Monoclinic WTiS3Se from first principles

This crystal was derived from WMoS3Se (Cm; itself made from WS2 by substitution) by replacing Mo by Ti.

PBE+D3(BJ): plane-wave DFT (VASP), gave the structure

Computing times, on virtual CPUs of a shared server
Method | k-points | One run
PBE+D3(BJ) (VASP) | 9×6×9 | 2.9 min on 8 CPUs
One run is the wall time to compute the 12-atom cell from scratch, at fixed geometry with those k-points, plus any analysis of its bands, orbitals and charges, which differs between methods.

The density of states is a broadened average over interpolated bands, and can be 20% or more from the value at the Fermi level itself. The formation energy's elemental references include the S8 molecule.

The crystal is monoclinic (Cm). Its primitive cell in POSCAR format:
WTiS3Se
1.0
-3.2296 0 0
0 -5.6802 0.0262
1.6148 0.8899 11.8668
S Se Ti W
6 2 2 2
Direct
0.4314 0.8134 0.8627
0.8158 0.6064 0.6317
0.6888 0.568 0.3776
0.9339 0.3144 0.8679
0.3175 0.1033 0.6351
0.1874 0.0652 0.3747
0.5694 0.8546 0.1389
0.0666 0.3525 0.1333
0.7522 0.24 0.5045
0.9949 0.9841 0.9898
0.2521 0.7588 0.5043
0.4959 0.5081 0.9918

Property | PBE+D3(BJ)
Formation energy (eV/atom) | −0.969
Volume per atom (Å³) | 18.15
Density of states within 0.4 eV of E_F (states/eV per atom) | 0.53

It has no band gap in PBE+D3(BJ), and the states at the Fermi level are mainly W d and Ti d.